Relaxed structures: PdGeTe

In PdGeTe, every Pd atom was replaced by Cu or Pt. Each began in the structure of PdGeTe, and the atoms and the lattice relaxed within its symmetry.

PdGeTe (Pmn21), relaxed in PBEsol (our DFT code):
{"group": "Pmn2_1", "cell": {"a": 3.907, "b": 5.175, "c": 6.309}, "sites": [["Ge", "2a", 0, 0.0294, 0.3575], ["Pd", "2a", 0, 0.2305, 0], ["Te", "2a", 0, 0.4455, 0.6205]]}

PdGeTe (Pmn21), relaxed in WC (GPAW):
{"group": "Pmn2_1", "cell": {"a": 3.909, "b": 5.177, "c": 6.32}, "sites": [["Ge", "2a", 0, 0.0301, 0.3575], ["Pd", "2a", 0, 0.2302, 0.9998], ["Te", "2a", 0, 0.4459, 0.6208]]}

PdGeTe (Pmn21), relaxed in optPBE-vdW (VASP):
{"group": "Pmn2_1", "cell": {"a": 3.966, "b": 5.334, "c": 6.454}, "sites": [["Ge", "2a", 0, 0.0322, 0.3582], ["Pd", "2a", 0, 0.2271, 0.9998], ["Te", "2a", 0, 0.4437, 0.6201]]}

PdGeTe (Pmn21), relaxed in r2SCAN+SOC (our DFT code):
{"group": "Pmn2_1", "cell": {"a": 3.927, "b": 5.252, "c": 6.354}, "sites": [["Ge", "2a", 0, 0.033, 0.3598], ["Pd", "2a", 0, 0.2272, 0.9994], ["Te", "2a", 0, 0.4442, 0.6189]]}

PdGeTe (Pmn21), relaxed in HSE06 (our DFT code):
{"group": "Pmn2_1", "cell": {"a": 3.929, "b": 5.202, "c": 6.313}, "sites": [["Ge", "2a", 0, 0.0307, 0.3593], ["Pd", "2a", 0, 0.2312, 0.9996], ["Te", "2a", 0, 0.445, 0.6192]]}

PdGeTe (Pmn21), relaxed in HISS+SOC (our DFT code):
{"group": "Pmn2_1", "cell": {"a": 3.925, "b": 5.179, "c": 6.3}, "sites": [["Ge", "2a", 0, 0.0316, 0.3602], ["Pd", "2a", 0, 0.2311, 0.9995], ["Te", "2a", 0, 0.444, 0.6184]]}

CuGeTe (Pmn21), relaxed in PBEsol (our DFT code):
{"group": "Pmn2_1", "cell": {"a": 3.926, "b": 4.964, "c": 6.307}, "sites": [["Cu", "2a", 0, 0.2284, 0.9967], ["Ge", "2a", 0, 0.028, 0.3552], ["Te", "2a", 0, 0.4641, 0.6261]]}

CuGeTe (Pmn21), relaxed in WC (GPAW):
{"group": "Pmn2_1", "cell": {"a": 3.928, "b": 4.981, "c": 6.321}, "sites": [["Cu", "2a", 0, 0.2297, 0.9969], ["Ge", "2a", 0, 0.0279, 0.3551], ["Te", "2a", 0, 0.4619, 0.6261]]}

CuGeTe (Pmn21), relaxed in optPBE-vdW (VASP):
{"group": "Pmn2_1", "cell": {"a": 4.03, "b": 5.095, "c": 6.498}, "sites": [["Cu", "2a", 0, 0.2286, 0.997], ["Ge", "2a", 0, 0.0299, 0.3571], ["Te", "2a", 0, 0.4608, 0.624]]}

CuGeTe (Pmn21), relaxed in r2SCAN+SOC (our DFT code):
{"group": "Pmn2_1", "cell": {"a": 3.959, "b": 5.046, "c": 6.366}, "sites": [["Cu", "2a", 0, 0.2278, 0.9967], ["Ge", "2a", 0, 0.0307, 0.3587], ["Te", "2a", 0, 0.461, 0.6228]]}

CuGeTe (Pmn21), relaxed in HSE06 (our DFT code):
{"group": "Pmn2_1", "cell": {"a": 4.079, "b": 4.814, "c": 6.53}, "sites": [["Cu", "2a", 0, 0.2335, 0.9963], ["Ge", "2a", 0, 0.029, 0.3578], ["Te", "2a", 0, 0.468, 0.6239]]}

CuGeTe (Pmn21), relaxed in HISS+SOC (our DFT code):
{"group": "Pmn2_1", "cell": {"a": 4.075, "b": 4.81, "c": 6.528}, "sites": [["Cu", "2a", 0, 0.2353, 0.9962], ["Ge", "2a", 0, 0.0291, 0.3596], ["Te", "2a", 0, 0.4676, 0.6223]]}

PtGeTe (Pmn21), relaxed in PBEsol (our DFT code):
{"group": "Pmn2_1", "cell": {"a": 3.949, "b": 5.153, "c": 6.267}, "sites": [["Ge", "2a", 0, 0.0275, 0.3604], ["Pt", "2a", 0, 0.2279, 0], ["Te", "2a", 0, 0.4497, 0.6176]]}

PtGeTe (Pmn21), relaxed in WC (GPAW):
{"group": "Pmn2_1", "cell": {"a": 3.95, "b": 5.158, "c": 6.275}, "sites": [["Ge", "2a", 0, 0.028, 0.3604], ["Pt", "2a", 0, 0.2283, 0.9999], ["Te", "2a", 0, 0.4494, 0.6178]]}

PtGeTe (Pmn21), relaxed in optPBE-vdW (VASP):
{"group": "Pmn2_1", "cell": {"a": 3.998, "b": 5.301, "c": 6.39}, "sites": [["Ge", "2a", 0, 0.0293, 0.3606], ["Pt", "2a", 0, 0.2244, 0], ["Te", "2a", 0, 0.4483, 0.6175]]}

PtGeTe (Pmn21), relaxed in r2SCAN+SOC (our DFT code):
{"group": "Pmn2_1", "cell": {"a": 3.959, "b": 5.2, "c": 6.295}, "sites": [["Ge", "2a", 0, 0.0296, 0.3616], ["Pt", "2a", 0, 0.226, 0.9996], ["Te", "2a", 0, 0.4493, 0.6168]]}

PtGeTe (Pmn21), relaxed in HSE06 (our DFT code):
{"group": "Pmn2_1", "cell": {"a": 3.957, "b": 5.156, "c": 6.266}, "sites": [["Ge", "2a", 0, 0.0287, 0.3618], ["Pt", "2a", 0, 0.229, 0.9997], ["Te", "2a", 0, 0.4493, 0.6166]]}

PtGeTe (Pmn21), relaxed in HISS+SOC (our DFT code):
{"group": "Pmn2_1", "cell": {"a": 3.951, "b": 5.113, "c": 6.236}, "sites": [["Ge", "2a", 0, 0.0288, 0.3627], ["Pt", "2a", 0, 0.2301, 0.9995], ["Te", "2a", 0, 0.45, 0.6159]]}

CuGeTe (Pmn21), held on the lattice of PdGeTe, relaxed in r2SCAN (our DFT code):
{"group": "Pmn2_1", "cell": {"a": 3.919, "b": 5.264, "c": 6.347}, "sites": [["Cu", "2a", 0, 0.2318, 0.9972], ["Ge", "2a", 0, 0.0323, 0.3602], ["Te", "2a", 0, 0.452, 0.6207]]}

CuGeTe (Pmn21), held on the lattice of PdGeTe, relaxed in PBEsol (our DFT code):
{"group": "Pmn2_1", "cell": {"a": 3.907, "b": 5.175, "c": 6.309}, "sites": [["Cu", "2a", 0, 0.2322, 0.9975], ["Ge", "2a", 0, 0.0279, 0.3571], ["Te", "2a", 0, 0.4563, 0.6235]]}

CuGeTe (Pmn21), held on the lattice of PdGeTe, relaxed in WC (GPAW):
{"group": "Pmn2_1", "cell": {"a": 3.908, "b": 5.178, "c": 6.32}, "sites": [["Cu", "2a", 0, 0.2332, 0.9977], ["Ge", "2a", 0, 0.0279, 0.3566], ["Te", "2a", 0, 0.4548, 0.6238]]}

CuGeTe (Pmn21), held on the lattice of PdGeTe, relaxed in optPBE-vdW (VASP):
{"group": "Pmn2_1", "cell": {"a": 3.966, "b": 5.334, "c": 6.454}, "sites": [["Cu", "2a", 0, 0.2311, 0.9976], ["Ge", "2a", 0, 0.0316, 0.3588], ["Te", "2a", 0, 0.4515, 0.6218]]}

CuGeTe (Pmn21), held on the lattice of PdGeTe, relaxed in r2SCAN+SOC (our DFT code):
{"group": "Pmn2_1", "cell": {"a": 3.928, "b": 5.252, "c": 6.354}, "sites": [["Cu", "2a", 0, 0.2308, 0.9973], ["Ge", "2a", 0, 0.0315, 0.3599], ["Te", "2a", 0, 0.4523, 0.621]]}

CuGeTe (Pmn21), held on the lattice of PdGeTe, relaxed in HSE06 (our DFT code):
{"group": "Pmn2_1", "cell": {"a": 3.928, "b": 5.203, "c": 6.313}, "sites": [["Cu", "2a", 0, 0.2383, 0.9981], ["Ge", "2a", 0, 0.0298, 0.3585], ["Te", "2a", 0, 0.4499, 0.6215]]}

CuGeTe (Pmn21), held on the lattice of PdGeTe, relaxed in HISS+SOC (our DFT code):
{"group": "Pmn2_1", "cell": {"a": 3.925, "b": 5.178, "c": 6.3}, "sites": [["Cu", "2a", 0, 0.2399, 0.9984], ["Ge", "2a", 0, 0.0302, 0.3592], ["Te", "2a", 0, 0.4484, 0.6206]]}
